Orthorhombic Sc3SeS2 from first principles

This crystal was modelled from ScTe (P63/mmc) by replacing Te by S, then replacing 33.3% of the S by Se in an ordered pattern.

The geometry is from r2SCAN (our DFT code, 500 eV cutoff) under symmetry constraints. Values from the hybrid HSE06 (our DFT code) and PBEsol (our DFT code) follow a separate relaxation.

Computing times, on virtual CPUs of a shared AMD EPYC server
Method | k-points | One run
r2SCAN (our DFT code) | 6×6×5 | 74 s on 1 CPU
PBEsol (our DFT code) | 6×6×5 | 41 s on 1 CPU
r2SCAN+rVV10 (VASP) | 6×6×5 | not given
r2SCAN-L (VASP) | 6×6×5 | not given
HSE06 (our DFT code) | 6×6×5 | 55 s on 8 CPUs
One run is the wall time to compute the 12-atom cell from scratch, at fixed geometry with those k-points, plus any analysis of its bands, orbitals and charges, which differs between methods.

The formation energy's elemental references include the S8 molecule. HSE06 tends to make a metal's bands too wide and its moments too large, so a GGA is often nearer to measurement. The density of states is a broadened average over interpolated bands, and can be 20% or more from the value at the Fermi level itself.

The crystal is orthorhombic (Cmcm). Its primitive cell in POSCAR format:
Sc3SeS2
1.0
0 6.3674 0
-5.5298 3.1837 0
0 0 6.4353
Sc S Se
6 4 2
Direct
0.9893 0.0215 0
0.3441 0.3119 0
0.6667 0.6667 0
0.9893 0.0215 0.5
0.3441 0.3119 0.5
0.6667 0.6667 0.5
0.3333 0.996 0.25
0.6627 0.3373 0.25
0.6707 0.996 0.75
0 0.3373 0.75
0.0057 0.6667 0.25
0.3277 0.6667 0.75

At 0 K, r2SCAN finds no imaginary vibration at the zone centre. Its r2SCAN energy of mixing from ScS and ScSe in the P63/mmc structure is +10 meV/atom.

Method | Formation energy (eV/atom) | Volume per atom (Å³) | Bulk modulus (GPa) | Density of states within 0.4 eV of E_F (states/eV per atom)
r2SCAN | −1.999 | 18.88 | n/a | 0.61
HSE06 | −1.908 | 18.67 | n/a | 0.43
PBEsol | −1.867 | 18.18 | 102 | 0.63

It has no band gap in r2SCAN, and the states at the Fermi level are mainly Sc d. It has none in HSE06 either. LDA in the program GPAW has no result, as it didn't converge within the allowed steps.